Relaxed structures: Ba2Ga2TaNbO10

Biaxial strain was applied to Ba2Ga2TaNbO10 in the (001) plane. Positive strain is tensile. Indices refer to the conventional cell of the ordered crystal (P-1). The atoms and the rest of the lattice relaxed, so that the only stress is the imposed one.

Ba2Ga2TaNbO10 (P-1), -1.2% biaxial strain in the (001) plane, relaxed in r2SCAN:
{"group": "P-1", "cell": {"a": 5.762, "b": 5.865, "c": 7.544, "alpha": 106.56, "beta": 100.46, "gamma": 106.61}, "sites": [["Ba", "2i", 0.3489, 0.6825, 0.7123], ["Ga", "2i", 0.3051, 0.6778, 0.2196], ["Nb", "1b", 0, 0, 0.5], ["O", "2i", 0.0132, 0.9058, 0.7299], ["O", "2i", 0.0906, 0.7016, 0.3742], ["O", "2i", 0.2465, 0.3476, 0.0712], ["O", "2i", 0.2784, 0.8731, 0.0698], ["O", "2i", 0.3729, 0.2104, 0.6067], ["Ta", "1a", 0, 0, 0]]}

Ba2Ga2TaNbO10 (P-1), -1.2% biaxial strain in the (001) plane, relaxed in PBEsol:
{"group": "P-1", "cell": {"a": 5.811, "b": 5.82, "c": 7.562, "alpha": 102.95, "beta": 104.13, "gamma": 106.23}, "sites": [["Ba", "2i", 0.3276, 0.6648, 0.259], ["Ga", "2i", 0.3135, 0.6906, 0.7561], ["Nb", "1b", 0, 0, 0.5], ["O", "2i", 0.0625, 0.9549, 0.2546], ["O", "2i", 0.1124, 0.7127, 0.9099], ["O", "2i", 0.2226, 0.3633, 0.5935], ["O", "2i", 0.2932, 0.8966, 0.603], ["O", "2i", 0.3579, 0.2319, 0.086], ["Ta", "1a", 0, 0, 0]]}

Ba2Ga2TaNbO10 (P-1), +1.2% biaxial strain in the (001) plane, relaxed in r2SCAN:
{"group": "P-1", "cell": {"a": 5.898, "b": 6.006, "c": 7.535, "alpha": 106.34, "beta": 102.53, "gamma": 106.57}, "sites": [["Ba", "2i", 0.3382, 0.6749, 0.726], ["Ga", "2i", 0.3063, 0.6844, 0.2323], ["Nb", "1b", 0, 0, 0.5], ["O", "2i", 0.0357, 0.9252, 0.7387], ["O", "2i", 0.0972, 0.7104, 0.3831], ["O", "2i", 0.2352, 0.3516, 0.088], ["O", "2i", 0.279, 0.8821, 0.0845], ["O", "2i", 0.3663, 0.217, 0.6031], ["Ta", "1a", 0, 0, 0]]}

Ba2Ga2TaNbO10 (P-1), +1.2% biaxial strain in the (001) plane, relaxed in PBEsol:
{"group": "P-1", "cell": {"a": 5.953, "b": 5.961, "c": 7.539, "alpha": 104.72, "beta": 104.79, "gamma": 106.22}, "sites": [["Ba", "2i", 0.3299, 0.6703, 0.2518], ["Ga", "2i", 0.3112, 0.6897, 0.7509], ["Nb", "1b", 0, 0, 0.5], ["O", "2i", 0.0563, 0.9459, 0.2508], ["O", "2i", 0.1092, 0.7157, 0.9015], ["O", "2i", 0.2261, 0.3571, 0.598], ["O", "2i", 0.2857, 0.8919, 0.6005], ["O", "2i", 0.3562, 0.2281, 0.0969], ["Ta", "1a", 0, 0, 0]]}

Ba2Ga2TaNbO10 (P-1), +2.4% biaxial strain in the (001) plane, relaxed in r2SCAN:
{"group": "P-1", "cell": {"a": 5.967, "b": 6.076, "c": 7.529, "alpha": 106.18, "beta": 103.73, "gamma": 106.55}, "sites": [["Ba", "2i", 0.3334, 0.6718, 0.7345], ["Ga", "2i", 0.3071, 0.687, 0.2389], ["Nb", "1b", 0, 0, 0.5], ["O", "2i", 0.0464, 0.9349, 0.7438], ["O", "2i", 0.1018, 0.7152, 0.3886], ["O", "2i", 0.2302, 0.3532, 0.0964], ["O", "2i", 0.2793, 0.8863, 0.0923], ["O", "2i", 0.3622, 0.2207, 0.6028], ["Ta", "1a", 0, 0, 0]]}

Ba2Ga2TaNbO10 (P-1), +2.4% biaxial strain in the (001) plane, relaxed in PBEsol:
{"group": "P-1", "cell": {"a": 6.024, "b": 6.032, "c": 7.526, "alpha": 105.46, "beta": 105.3, "gamma": 106.21}, "sites": [["Ba", "2i", 0.3296, 0.6714, 0.2506], ["Ga", "2i", 0.3106, 0.6899, 0.7499], ["Nb", "1b", 0, 0, 0.5], ["O", "2i", 0.0555, 0.9436, 0.25], ["O", "2i", 0.1087, 0.7177, 0.8989], ["O", "2i", 0.2264, 0.3549, 0.6016], ["O", "2i", 0.2832, 0.891, 0.601], ["O", "2i", 0.3549, 0.2275, 0.1019], ["Ta", "1a", 0, 0, 0]]}

Ba2Ga2TaNbO10 (P-1), +2.4% biaxial strain in the (001) plane, other dimensions held, relaxed in r2SCAN:
{"group": "P-1", "cell": {"a": 5.97, "b": 6.078, "c": 7.57, "alpha": 106.78, "beta": 101.71, "gamma": 106.59}, "sites": [["Ba", "2i", 0.3382, 0.6765, 0.7258], ["Ga", "2i", 0.309, 0.6846, 0.2329], ["Nb", "1b", 0, 0, 0.5], ["O", "2i", 0.0377, 0.9293, 0.7392], ["O", "2i", 0.0993, 0.7136, 0.3841], ["O", "2i", 0.2354, 0.3495, 0.0941], ["O", "2i", 0.274, 0.879, 0.0838], ["O", "2i", 0.3651, 0.2176, 0.6055], ["Ta", "1a", 0, 0, 0]]}

Ba2Ga2TaNbO10 (P-1), +2.4% biaxial strain in the (001) plane, other dimensions held, relaxed in PBEsol:
{"group": "P-1", "cell": {"a": 6.023, "b": 6.032, "c": 7.582, "alpha": 104.37, "beta": 104.47, "gamma": 106.22}, "sites": [["Ba", "2i", 0.3287, 0.6715, 0.2518], ["Ga", "2i", 0.3128, 0.6881, 0.7508], ["Nb", "1b", 0, 0, 0.5], ["O", "2i", 0.0542, 0.9471, 0.2507], ["O", "2i", 0.1125, 0.7205, 0.9029], ["O", "2i", 0.2266, 0.3551, 0.6024], ["O", "2i", 0.2811, 0.8885, 0.599], ["O", "2i", 0.354, 0.2282, 0.1017], ["Ta", "1a", 0, 0, 0]]}
